Relaxed structures: TiO2

Films of TiO2 with (010) faces were cut to different thicknesses. Each has the bulk's composition, and bare surfaces. The in-plane lattice was held at the bulk's, and all atoms relaxed.

The (010) surface of TiO2 (Pbcn), 5.5 Å film, relaxed in PBEsol (VASP):
12
Lattice="4.8858 0 0 0 4.5412 0 0 0 17.1989" pbc="T T F"
O 2.28 1.151 6.441
O 0.163 3.391 6.441
Ti 3.664 2.271 7.072
Ti 1.221 0 7.443
O 4.606 1.064 8.029
O 2.723 3.477 8.029
O 2.163 1.064 9.17
O 0.28 3.477 9.17
Ti 3.664 0 9.756
Ti 1.221 2.271 10.127
O 4.723 1.151 10.758
O 2.606 3.391 10.758

The (010) surface of TiO2 (Pbcn), 8.2 Å film, relaxed in PBEsol (VASP):
18
Lattice="4.8858 0 0 0 4.5412 0 0 0 19.948" pbc="T T F"
O 2.26 1.153 6.45
O 0.183 3.388 6.45
Ti 3.664 2.271 7.038
Ti 1.221 0 7.477
O 4.562 1.049 8.008
O 2.767 3.493 8.008
O 2.084 1.053 9.208
O 0.359 3.488 9.208
Ti 3.664 0 9.64
Ti 1.221 2.271 10.308
O 4.527 1.217 10.74
O 2.802 3.324 10.74
O 2.119 1.222 11.94
O 0.324 3.319 11.94
Ti 3.664 2.271 12.471
Ti 1.221 0 12.91
O 4.703 1.118 13.498
O 2.626 3.423 13.498

The (010) surface of TiO2 (Pbcn), 11.0 Å film, relaxed in PBEsol (VASP):
24
Lattice="4.8858 0 0 0 4.5412 0 0 0 22.6971" pbc="T T F"
O 2.257 1.153 6.451
O 0.186 3.388 6.451
Ti 3.664 2.271 7.031
Ti 1.221 0 7.482
O 4.558 1.046 8
O 2.77 3.495 8
O 2.077 1.054 9.217
O 0.365 3.487 9.217
Ti 3.664 0 9.615
Ti 1.221 2.271 10.34
O 4.501 1.23 10.722
O 2.828 3.312 10.722
O 2.058 1.23 11.975
O 0.385 3.312 11.975
Ti 3.664 2.271 12.357
Ti 1.221 0 13.082
O 4.52 1.054 13.48
O 2.808 3.487 13.48
O 2.115 1.046 14.697
O 0.327 3.495 14.697
Ti 3.664 0 15.216
Ti 1.221 2.271 15.666
O 4.7 1.153 16.246
O 2.629 3.388 16.246
